Relaxed structures: LiSr2CuAs2

In LiSr2CuAs2, every As atom was replaced by Sb or Bi. Each began in the structure of LiSr2CuAs2, and the atoms and the lattice relaxed within its symmetry.

LiSr2CuAs2 (P-6m2), relaxed in PBEsol (VASP):
{"group": "P-6m2", "cell": {"a": 4.319, "c": 8.271}, "sites": [["As", "1b", 0, 0, 0.5], ["As", "1e", "2/3", "1/3", 0], ["Cu", "1f", "2/3", "1/3", 0.5], ["Li", "1a", 0, 0, 0], ["Sr", "2h", "1/3", "2/3", 0.2504]]}

LiSr2CuSb2 (P-6m2), relaxed in PBEsol (VASP):
{"group": "P-6m2", "cell": {"a": 4.594, "c": 8.553}, "sites": [["Cu", "1f", "2/3", "1/3", 0.5], ["Li", "1a", 0, 0, 0], ["Sb", "1b", 0, 0, 0.5], ["Sb", "1e", "2/3", "1/3", 0], ["Sr", "2h", "1/3", "2/3", 0.2515]]}

LiSr2CuBi2 (P-6m2), relaxed in PBEsol (VASP):
{"group": "P-6m2", "cell": {"a": 4.705, "c": 8.609}, "sites": [["Bi", "1b", 0, 0, 0.5], ["Bi", "1e", "2/3", "1/3", 0], ["Cu", "1f", "2/3", "1/3", 0.5], ["Li", "1a", 0, 0, 0], ["Sr", "2h", "1/3", "2/3", 0.2519]]}

LiSr2CuSb2 (P-6m2), held on the lattice of LiSr2CuAs2, relaxed in r2SCAN (VASP):
{"group": "P-6m2", "cell": {"a": 4.35, "c": 8.392}, "sites": [["Cu", "1f", "2/3", "1/3", 0.5], ["Li", "1a", 0, 0, 0], ["Sb", "1b", 0, 0, 0.5], ["Sb", "1e", "2/3", "1/3", 0], ["Sr", "2h", "1/3", "2/3", 0.2506]]}

LiSr2CuSb2 (P-6m2), held on the lattice of LiSr2CuAs2, relaxed in PBEsol (VASP):
{"group": "P-6m2", "cell": {"a": 4.319, "c": 8.271}, "sites": [["Cu", "1f", "2/3", "1/3", 0.5], ["Li", "1a", 0, 0, 0], ["Sb", "1b", 0, 0, 0.5], ["Sb", "1e", "2/3", "1/3", 0], ["Sr", "2h", "1/3", "2/3", 0.2506]]}
